Cubic Sr7MgSi4 from first principles

This crystal was built from Mg2Si (Fm-3m) by replacing 87.5% of the Mg by Sr in an ordered pattern.

Method
We optimised the atoms and lattice with plane-wave r2SCAN in VASP, keeping the symmetry. We then ran the hybrid HSE06 (VASP) on the result. For comparison we relaxed it with PBEsol (VASP).

Computing times, on virtual CPUs of a shared AMD EPYC server
Method | k-points | One run
r2SCAN (VASP) | 4×4×4 | 3.9 min on 1 CPU
PBEsol (VASP) | 4×4×4 | 1.8 min on 1 CPU
LMBJ (VASP) | 4×4×4 | 24 min on 1 CPU
Hartree-Fock (VASP) | 3×3×3 | 15 min on 12 CPUs
HSE06 (VASP) | 3×3×3 | 3.5 min on 12 CPUs
One run is the wall time to compute the 12-atom cell from scratch, at fixed geometry with those k-points, plus any analysis of its bands, orbitals and charges, which differs between methods. Semilocal runs correct the energies, forces and stresses of Hartree-Fock (VASP) and HSE06 (VASP) for a coarse k-mesh, and a single run's time leaves them out.

A machine-learned potential finds that this structure, once disturbed, distorts and gains at least 14 meV per atom. The HSE06 k-mesh is coarse, which can put its gap about 0.05 eV off.

Structure
The crystal is cubic (P-43m). Its primitive cell in fractional coordinates:
a, b, c = 7.49, 7.49, 7.49 Å; α, β, γ = 90°, 90°, 90°
Sr 0.75 0.25 0.75
Sr 0.75 0.75 0.25
Sr 0.25 0.75 0.75
Sr 0.25 0.75 0.25
Sr 0.25 0.25 0.75
Sr 0.75 0.75 0.75
Sr 0.75 0.25 0.25
Mg 0.25 0.25 0.25
Si 0.0054 0.0054 0.0054
Si 0.0054 0.4946 0.4946
Si 0.4946 0.0054 0.4946
Si 0.4946 0.4946 0.0054

Stability
At 0 K, PBEsol finds no imaginary vibration at the zone centre, though the machine-learned potential PET-OMat-S finds it unstable against strain.

Properties
Band gap (eV): r2SCAN gives 0.56, HSE06 gives 0.81, PBEsol gives 0.24
Formation energy (eV/atom): r2SCAN gives −0.377, PBEsol gives −0.294
Volume per atom (Å³): r2SCAN gives 35.02, PBEsol gives 33.88
Bulk modulus (GPa): PBEsol gives 32

In r2SCAN the gap is nearly direct in this ordered cell; the valence edge is mainly Si p and Sr p. Hartree-Fock typically makes a semiconductor's gap 5.9 eV too wide. Hartree-Fock in the program VASP disagrees on the band gap, giving 5.21 eV.